Crystal record: Pb5S2Se2Te (R3m)

The starting structure is that of PbSe (Fm-3m), with 2/5 of the Se replaced by S and 1/5 of the Se replaced by Te in one ordered arrangement.

Method
PBEsol: plane-wave DFT, gave the structure
HSE06: hybrid DFT, at the PBEsol geometry

Computing times, on virtual CPUs of a shared AMD EPYC server
Method | k-points | One run
PBEsol | 7×7×7 | 2.7 min on 1 CPU
r2SCAN | 7×7×7 | 3.2 min on 1 CPU
HSE06 | 4×4×4 | 82 s on 4 CPUs
B3LYP+SOC | 4×4×4 | 6 min on 12 CPUs
One run is the wall time to compute the 10-atom cell from scratch, at fixed geometry with those k-points, plus any analysis of its bands, orbitals and charges, which differs between methods.

Spin-orbit coupling is left out of the properties listed below, though the crystal holds Pb and Te. The formation energy's elemental references include the S8 molecule. For the thermal conductivity, force constants were fitted to randomly displaced supercells, with k-meshes of their own, for the phonons' Boltzmann equation with three-phonon, four-phonon and isotope scattering. The crystal is perfect, ordered and at its 0 K volume, and conduction and scattering by electrons are left out. With PBEsol, half of about 90 measured crystals came within a fifth and nine in ten within a factor of 1.7, not counting the softest and most anharmonic, for which no value is given. Heat that tunnels between modes is added, by Wigner's formula. Where vibrations are sensitive to thermal motion, as here, PBEsol has typically come out a sixth too low. A random alloy can conduct several times less than an ordered one, and tens of times less if its masses differ widely.

Properties
Property | Method and value
Band gap (eV) | PBEsol gives 0.27, HSE06 gives 0.73
Formation energy (eV/atom) | PBEsol gives −0.506
Volume per atom (Å³) | PBEsol gives 28.20
Mean lattice thermal conductivity at 300 K (W/(m K)) | PBEsol gives 1.11

The PBEsol gap is so narrow that the bands may be crossed or inverted. r2SCAN in a DFT program disagrees on the formation energy, giving −0.639 eV/atom.

Stability
The polar vibrations of monochalcogenides of Ge, Sn or Pb are sensitive to the pseudopotential, the basis and, with a narrow gap or none, the k-mesh. Under one functional, two programs can differ on them by tens of cm⁻¹, and even on whether the cell is stable, so a difference between methods needn't come from the functional. At 0 K, PBEsol finds no imaginary vibration at the zone centre.

Structure
The crystal is trigonal (R3m). Its primitive cell in POSCAR format:
Pb5S2Se2Te
1.0
2.1525 3.7283 0
-2.1525 3.7283 0
0 -2.4855 17.5667
S Se Te Pb
2 2 1 5
Direct
0.4961 0.4961 0.4884
0.1006 0.1006 0.3018
0.3023 0.3023 0.907
0.7027 0.7027 0.108
0.898 0.898 0.6939
0.0027 0.0027 0.0081
0.6025 0.6025 0.8076
0.1936 0.1936 0.5807
0.7984 0.7984 0.3953
0.4031 0.4031 0.2093